Au3Li7 (C2/m)

Au3Li7 was built from Au3Ag7 (C2/m) by replacing Ag by Li.

How was it computed?
r2SCAN: meta-GGA DFT (our DFT code), gave the structure
PBEsol: plane-wave DFT (our DFT code), relaxed for itself
HISS: hybrid DFT (our DFT code), relaxed for itself

Computing times, on virtual CPUs of a shared AMD EPYC server
Method | k-points | One run
r2SCAN (our DFT code) | 8×8×6 | 69 s on 1 CPU
PBEsol (our DFT code) | 8×8×6 | 49 s on 1 CPU
mBEEF (VASP) | 8×8×6 | not given
HSE06 (our DFT code) | 8×8×6 | 64 s on 8 CPUs
HISS (our DFT code) | 8×8×6 | 54 s on 8 CPUs
One run is the wall time to compute the 10-atom cell from scratch, at fixed geometry with those k-points, plus any analysis of its bands, orbitals and charges, which differs between methods.

HISS tends to make a metal's bands too wide and its moments too large, so a GGA is often nearer to measurement. HISS is a doubly range-separated hybrid on PBE, with exact exchange only at middle range. The density of states is a broadened average over interpolated bands, and can be 20% or more from the value at the Fermi level itself.

Where are the atoms?
data_Au3Li7
_symmetry_space_group_name_H-M 'C2/m'
_symmetry_Int_Tables_number 12
_cell_length_a 14.248
_cell_length_b 4.151
_cell_length_c 5.482
_cell_angle_alpha 90
_cell_angle_beta 110.08
_cell_angle_gamma 90
loop_
_atom_site_label
_atom_site_fract_x
_atom_site_fract_y
_atom_site_fract_z
Li1 0 0 0
Li2 0.2002 0 0.6254
Li3 0.3944 0 0.1821
Li4 0.6067 0 0.3293
Au1 0 0 0.5
Au2 0.1988 0 0.1229

What is known of its stability?
At 0 K, PBEsol finds no imaginary vibration at the zone centre.

What does the calculation predict?
Formation energy (eV/atom): r2SCAN gives −0.414, PBEsol gives −0.393
Volume per atom (Å³): r2SCAN gives 15.23, PBEsol gives 14.89, HISS gives 15.69
Bulk modulus (GPa): r2SCAN gives 39, PBEsol gives 41
Density of states at E_F (states/eV per atom): r2SCAN gives 0.31, PBEsol gives 0.33, HISS gives 0.28
Shear modulus (GPa): r2SCAN gives 12
Debye temperature from elasticity (K): r2SCAN gives 178
Highest phonon at Γ (cm⁻¹): PBEsol gives 431

It has no band gap in r2SCAN. It has none in HSE06 or HISS either. The machine-learned potential PET-OMAD-S has no result, as it relaxes the crystal to another structure.